Relaxed structures: Nb2MoSe4Te2

A uniaxial stress strained Nb2MoSe4Te2 along [1-100]. Positive strain is tensile. Indices refer to the conventional cell of the ordered crystal (P3m1). The atoms and the rest of the lattice relaxed, so that the only stress is the imposed one.

Nb2MoSe4Te2 (P3m1), relaxed in rev-vdW-DF2 (Quantum ESPRESSO):
{"group": "P3m1", "cell": {"a": 3.476, "c": 20.465}, "sites": [["Mo", "1a", 0, 0, 0.643], ["Nb", "1a", 0, 0, 0.0006], ["Nb", "1b", "1/3", "2/3", 0.315], ["Se", "1a", 0, 0, 0.2337], ["Se", "1a", 0, 0, 0.3965], ["Se", "1b", "1/3", "2/3", 0.0821], ["Se", "1b", "1/3", "2/3", 0.9192], ["Te", "1b", "1/3", "2/3", 0.553], ["Te", "1b", "1/3", "2/3", 0.7328]]}

Nb2MoSe4Te2 (P3m1), -0.5% uniaxial strain along [1-100], relaxed in r2SCAN+rVV10 (VASP):
{"group": "Cm", "cell": {"a": 6.011, "b": 3.493, "c": 20.648, "beta": 90.01}, "sites": [["Mo", "2a", 0.4999, 0.5, 0.3569], ["Nb", "2a", 0.3333, 0, 0.6853], ["Nb", "2a", 0.4997, 0.5, 0.9992], ["Se", "2a", 0.3336, 0, 0.9189], ["Se", "2a", 0.3336, 0, 0.0795], ["Se", "2a", 0.4995, 0.5, 0.6049], ["Se", "2a", 0.4995, 0.5, 0.7655], ["Te", "2a", 0.3337, 0, 0.2686], ["Te", "2a", 0.3338, 0, 0.4452]]}

Nb2MoSe4Te2 (P3m1), -0.5% uniaxial strain along [1-100], relaxed in rev-vdW-DF2 (Quantum ESPRESSO):
{"group": "Cm", "cell": {"a": 5.991, "b": 3.482, "c": 20.495, "beta": 90.01}, "sites": [["Mo", "2a", 0.4999, 0.5, 0.357], ["Nb", "2a", 0.3333, 0, 0.685], ["Nb", "2a", 0.4998, 0.5, 0.9993], ["Se", "2a", 0.3336, 0, 0.9179], ["Se", "2a", 0.3337, 0, 0.0807], ["Se", "2a", 0.4995, 0.5, 0.6035], ["Se", "2a", 0.4995, 0.5, 0.7663], ["Te", "2a", 0.3337, 0, 0.2672], ["Te", "2a", 0.3338, 0, 0.447]]}

Nb2MoSe4Te2 (P3m1), -1% uniaxial strain along [1-100], relaxed in r2SCAN+rVV10 (VASP):
{"group": "Cm", "cell": {"a": 5.981, "b": 3.499, "c": 20.66, "beta": 90.03}, "sites": [["Mo", "2a", 0.0003, 0, 0.6431], ["Nb", "2a", 0.3325, 0, 0.3147], ["Nb", "2a", 0.4999, 0.5, 0.0008], ["Se", "2a", 0.3341, 0, 0.9204], ["Se", "2a", 0.3344, 0, 0.0811], ["Se", "2a", 0.4979, 0.5, 0.2344], ["Se", "2a", 0.4983, 0.5, 0.3951], ["Te", "2a", 0.3345, 0, 0.5547], ["Te", "2a", 0.3348, 0, 0.7315]]}

Nb2MoSe4Te2 (P3m1), -1% uniaxial strain along [1-100], relaxed in rev-vdW-DF2 (Quantum ESPRESSO):
{"group": "Cm", "cell": {"a": 5.961, "b": 3.487, "c": 20.518, "beta": 90.02}, "sites": [["Mo", "2a", 0.4997, 0.5, 0.357], ["Nb", "2a", 0.3333, 0, 0.685], ["Nb", "2a", 0.4995, 0.5, 0.9993], ["Se", "2a", 0.3339, 0, 0.9179], ["Se", "2a", 0.334, 0, 0.0808], ["Se", "2a", 0.4989, 0.5, 0.6035], ["Se", "2a", 0.4989, 0.5, 0.7664], ["Te", "2a", 0.3341, 0, 0.2671], ["Te", "2a", 0.3343, 0, 0.4471]]}

Nb2MoSe4Te2 (P3m1), -1.5% uniaxial strain along [1-100], relaxed in r2SCAN+rVV10 (VASP):
{"group": "Cm", "cell": {"a": 5.95, "b": 3.505, "c": 20.671, "beta": 90.06}, "sites": [["Mo", "2a", 0.4994, 0.5, 0.3569], ["Nb", "2a", 0.0003, 0, 0.9992], ["Nb", "2a", 0.3326, 0, 0.6853], ["Se", "2a", 0.3349, 0, 0.9188], ["Se", "2a", 0.3355, 0, 0.0797], ["Se", "2a", 0.4975, 0.5, 0.6048], ["Se", "2a", 0.4978, 0.5, 0.7656], ["Te", "2a", 0.334, 0, 0.2685], ["Te", "2a", 0.3346, 0, 0.4454]]}

Nb2MoSe4Te2 (P3m1), -1.5% uniaxial strain along [1-100], relaxed in rev-vdW-DF2 (Quantum ESPRESSO):
{"group": "Cm", "cell": {"a": 5.931, "b": 3.492, "c": 20.538, "beta": 90.04}, "sites": [["Mo", "2a", 0.4994, 0.5, 0.3571], ["Nb", "2a", 0.3333, 0, 0.685], ["Nb", "2a", 0.4995, 0.5, 0.9992], ["Se", "2a", 0.3343, 0, 0.9178], ["Se", "2a", 0.3347, 0, 0.0807], ["Se", "2a", 0.4982, 0.5, 0.6035], ["Se", "2a", 0.4984, 0.5, 0.7664], ["Te", "2a", 0.3342, 0, 0.2671], ["Te", "2a", 0.3347, 0, 0.4472]]}

Nb2MoSe4Te2 (P3m1), -1.5% uniaxial strain along [1-100], other dimensions held, relaxed in r2SCAN+rVV10 (VASP):
{"group": "Cm", "cell": {"a": 5.95, "b": 3.488, "c": 20.632, "beta": 90.0}, "sites": [["Mo", "2a", 0.0014, 0, 0.6433], ["Nb", "2a", 0.332, 0, 0.3147], ["Nb", "2a", 0.4991, 0.5, 0.0007], ["Se", "2a", 0.3336, 0, 0.9199], ["Se", "2a", 0.3337, 0, 0.0813], ["Se", "2a", 0.4974, 0.5, 0.2341], ["Se", "2a", 0.4976, 0.5, 0.3954], ["Te", "2a", 0.3359, 0, 0.5545], ["Te", "2a", 0.3359, 0, 0.732]]}

Nb2MoSe4Te2 (P3m1), -1.5% uniaxial strain along [1-100], other dimensions held, relaxed in rev-vdW-DF2 (Quantum ESPRESSO):
{"group": "Cm", "cell": {"a": 5.931, "b": 3.477, "c": 20.472, "beta": 90.0}, "sites": [["Mo", "2a", 0.4997, 0.5, 0.643], ["Nb", "2a", 0.3332, 0, 0.315], ["Nb", "2a", 0.4995, 0.5, 0.0007], ["Se", "2a", 0.3341, 0, 0.9188], ["Se", "2a", 0.3341, 0, 0.0824], ["Se", "2a", 0.4986, 0.5, 0.2332], ["Se", "2a", 0.4987, 0.5, 0.3968], ["Te", "2a", 0.3344, 0, 0.5525], ["Te", "2a", 0.3344, 0, 0.7334]]}
